Relaxed structures: ZrTi5N6

One point defect at a time was put into ZrTi5N6: N vacancy (site 1 of 3); N vacancy (site 2 of 3); Ti vacancy (site 1 of 3). The perfect cell has 48 atoms. Its lattice was held, and the atoms relaxed.

ZrTi5N6 (P-3m1), relaxed in PBEsol (Quantum ESPRESSO):
{"group": "P-3m1", "cell": {"a": 3.014, "c": 14.801}, "sites": [["N", "2c", 0, 0, 0.2564], ["N", "2d", "1/3", "2/3", 0.095], ["N", "2d", "1/3", "2/3", 0.5812], ["Ti", "1b", 0, 0, 0.5], ["Ti", "2d", "1/3", "2/3", 0.3374], ["Ti", "2d", "1/3", "2/3", 0.8254], ["Zr", "1a", 0, 0, 0]]}

A neutral N vacancy (site 1 of 3) in ZrTi5N6 (P-3m1), 48-atom cell, relaxed in PBEsol (Quantum ESPRESSO):
{"group": "P3m1", "cell": {"a": 6.029, "c": 14.801}, "sites": [["N", "1a", 0, 0, 0.4192], ["N", "1b", "1/3", "2/3", 0.2563], ["N", "1b", "1/3", "2/3", 0.744], ["N", "1c", "2/3", "1/3", 0.0948], ["N", "1c", "2/3", "1/3", 0.5812], ["N", "3d", 0.0001, 0.5, 0.419], ["N", "3d", 0.1666, 0.3332, 0.5813], ["N", "3d", 0.1672, 0.3345, 0.0951], ["N", "3d", 0.3317, 0.1658, 0.7445], ["N", "3d", 0.3338, 0.1669, 0.2562], ["N", "3d", 0.5001, 0.0003, 0.9049], ["Ti", "1a", 0, 0, 0.175], ["Ti", "1a", 0, 0, 0.6629], ["Ti", "1b", "1/3", "2/3", 0.5], ["Ti", "1c", "2/3", "1/3", 0.3378], ["Ti", "1c", "2/3", "1/3", 0.8264], ["Ti", "3d", 0.001, 0.5005, 0.1742], ["Ti", "3d", 0.166, 0.332, 0.3383], ["Ti", "3d", 0.1729, 0.3459, 0.8222], ["Ti", "3d", 0.3323, 0.1662, 0.4992], ["Ti", "3d", 0.5011, 0.0022, 0.6632], ["Zr", "1b", "1/3", "2/3", 0.9991], ["Zr", "3d", 0.3368, 0.1684, 0.0013]]}

A neutral N vacancy (site 2 of 3) in ZrTi5N6 (P-3m1), 48-atom cell, relaxed in PBEsol (Quantum ESPRESSO):
{"group": "P3m1", "cell": {"a": 6.029, "c": 14.801}, "sites": [["N", "1a", 0, 0, 0.2565], ["N", "1b", "1/3", "2/3", 0.0946], ["N", "1b", "1/3", "2/3", 0.5817], ["N", "1c", "2/3", "1/3", 0.4189], ["N", "1c", "2/3", "1/3", 0.9049], ["N", "3d", 0.0002, 0.5001, 0.2565], ["N", "3d", 0.0004, 0.5002, 0.7436], ["N", "3d", 0.1654, 0.3309, 0.904], ["N", "3d", 0.1666, 0.3331, 0.4189], ["N", "3d", 0.3319, 0.166, 0.5821], ["N", "3d", 0.3334, 0.1667, 0.0946], ["Ti", "1a", 0, 0, 0.5005], ["Ti", "1b", "1/3", "2/3", 0.3373], ["Ti", "1b", "1/3", "2/3", 0.825], ["Ti", "1c", "2/3", "1/3", 0.1747], ["Ti", "1c", "2/3", "1/3", 0.6632], ["Ti", "3d", 0.1661, 0.3323, 0.1756], ["Ti", "3d", 0.1725, 0.3451, 0.6597], ["Ti", "3d", 0.3324, 0.1662, 0.3365], ["Ti", "3d", 0.3451, 0.1725, 0.8281], ["Ti", "3d", 0.501, 0.002, 0.5009], ["Zr", "1a", 0, 0, 0.9997], ["Zr", "3d", 0.0006, 0.5003, 0.9993]]}

A neutral Ti vacancy (site 1 of 3) in ZrTi5N6 (P-3m1), 48-atom cell, relaxed in PBEsol (Quantum ESPRESSO):
{"group": "P3m1", "cell": {"a": 6.029, "c": 14.801}, "sites": [["N", "1a", 0, 0, 0.0927], ["N", "1a", 0, 0, 0.5829], ["N", "1b", "1/3", "2/3", 0.419], ["N", "1b", "1/3", "2/3", 0.9046], ["N", "1c", "2/3", "1/3", 0.2554], ["N", "1c", "2/3", "1/3", 0.7445], ["N", "3d", 0.0039, 0.502, 0.0933], ["N", "3d", 0.1668, 0.3336, 0.2559], ["N", "3d", 0.1726, 0.3451, 0.7417], ["N", "3d", 0.3342, 0.1671, 0.4187], ["N", "3d", 0.3465, 0.1732, 0.9086], ["N", "3d", 0.5013, 0.0027, 0.582], ["Ti", "1a", 0, 0, 0.3374], ["Ti", "1b", "1/3", "2/3", 0.1725], ["Ti", "1b", "1/3", "2/3", 0.658], ["Ti", "1c", "2/3", "1/3", 0.502], ["Ti", "3d", 0.1657, 0.3315, 0.4995], ["Ti", "3d", 0.3249, 0.1624, 0.6677], ["Ti", "3d", 0.3317, 0.1659, 0.1743], ["Ti", "3d", 0.5001, 0.0003, 0.3373], ["Ti", "3d", 0.5006, 0.0013, 0.826], ["Zr", "1c", "2/3", "1/3", 0.0047], ["Zr", "3d", 0.1648, 0.3297, 0.9953]]}
